Crystal record: Pd2AuAl (P4/mmm)

The starting structure is a calculated one from the Alexandria database (agm001140513).

Method
Structure relaxed by r2SCAN in our DFT code. Relaxed separately: the hybrid HSE06 (our DFT code).

Computing times, on virtual CPUs of a shared AMD EPYC server
Method | k-points | One run
r2SCAN (our DFT code) | 14×14×6 | 39 s on 1 CPU
MS-B86bl (VASP) | 14×14×6 | not given
LAK (VASP) | 14×14×6 | not given
HSE06 (our DFT code) | 11×11×5 | 26 s on 4 CPUs
One run is the wall time to compute the 4-atom cell from scratch, at fixed geometry with those k-points, plus any analysis of its bands, orbitals and charges, which differs between methods.

The plasma energy is the unscreened one, from the bands' slopes on the Fermi surface, which was sampled on a fine grid of its own, and not on the k-mesh. It is not the plasmon's energy, which is shifted by transitions between bands. Among metals that have been measured, Drude fits to optical data mostly come within 10% of such values for simple and noble metals. They are up to about 40% lower for transition metals and their compounds, and lower still for strongly correlated ones. The mean over directions is a root mean square. Spin-orbit coupling can matter with Au: in tests on metals with 5d elements, it lowered the plasma energy by 5% typically and 17% at most. The resistivity is only the part that phonons cause in a perfect, ordered crystal, by the Boltzmann equation with harmonic phonons and no thermal expansion. In tests, half of 74 compounds measured 1.1 to 2 times r2SCAN's value, or 1.2 to 2.1 times PBEsol's, in part from their defects. A quarter measured more, carbides often several times as much, and a few about a third less than was computed. Spin-orbit coupling is left out, and can matter with Au: in tests with Ta, W, Re, Ir and Pt, leaving it out put the resistivity 4 to 36% low. The mean over directions is the inverse of the mean conductivity, and is near a polycrystal's value. HSE06 tends to make a metal's bands too wide and its moments too large, so a GGA is often nearer to measurement.

Structure
The crystal is tetragonal (P4/mmm). Its primitive cell in extended XYZ format, in Å:
4
Lattice="2.9247 0 0 0 2.9247 0 0 0 7.0689" pbc="T T T"
Al 1.462 1.462 3.534
Pd 0 0 2.006
Pd 0 0 5.063
Au 1.462 1.462 0

Stability
At 0 K, r2SCAN finds no imaginary vibration in a supercell of 128 atoms.

Properties
Property | r2SCAN | HSE06
Formation energy (eV/atom) | −0.641 | −0.758
Volume per atom (Å³) | 15.12 | 15.14
Resistivity from phonons at 300 K (mean over directions), in μΩ cm | 6.10 | n/a
Drude plasma energy (mean over directions), in eV | 6.69 | n/a

It has no band gap in r2SCAN. It has none in HSE06 either. The force field EAM has no result, as it relaxes the crystal to another structure.